Computed properties of MnZnAl4Te8 (C2)

The starting structure is that of MnAl2Te4 (I-42m), with half of the Mn replaced by Zn in one ordered arrangement.

We optimised the atoms and lattice with plane-wave PBEsol, keeping the symmetry. For comparison we relaxed it with the machine-learned potential MACE-MPA-0.

Computing times, on virtual CPUs of a shared Intel Xeon (Granite Rapids) server
Method | k-points | One run
PBEsol | 5×5×2 | 3.7 min on 4 CPUs
MACE-MPA-0 | n/a | under 1 s on 1 CPU
One run is the wall time to compute the 14-atom cell from scratch, at fixed geometry with those k-points, plus any analysis of its bands, orbitals and charges, which differs between methods.

Spin-orbit coupling is left out of the properties listed below, though the crystal holds Te. The formation energy's elemental references include antiferromagnetic fcc Mn. Bulk MnZnAl4Te8 was computed with parallel spins. At its relaxed geometry under PBEsol, the lower of two antiparallel starts ends within 15 meV per magnetic atom, so the true order is left open.

Band gap (eV): PBEsol gives 0.44
Formation energy (eV/atom): PBEsol gives −0.334, MACE-MPA-0 gives −0.438
Spin moment per atom (μB): PBEsol gives 0.36
Volume per atom (Å³): PBEsol gives 30.00, MACE-MPA-0 gives 32.01

In PBEsol the valence edge is mainly Te p.

At 0 K, MACE-MPA-0 finds no imaginary vibration in a supercell of 56 atoms.

The crystal is monoclinic (C2). Its primitive cell in extended XYZ format, in Å:
14
Lattice="-2.9451 -6.7325 -0.0003 2.9451 -6.7325 -0.0003 0 5.1378 10.593" pbc="T T T"
Al -0.005 -6.877 6.601
Al 0.003 1.141 9.25
Al 0.003 -9.468 1.342
Al -0.005 -1.451 3.991
Mn -2.935 -6.733 0
Zn 2.943 -4.164 5.296
Te -1.354 -1 8.521
Te 1.365 -2.211 6.118
Te -1.356 -4.723 7.325
Te 1.342 -3.57 9.792
Te -1.356 -3.604 3.267
Te 1.342 -4.757 0.801
Te -1.354 -7.328 2.071
Te 1.365 -6.116 4.474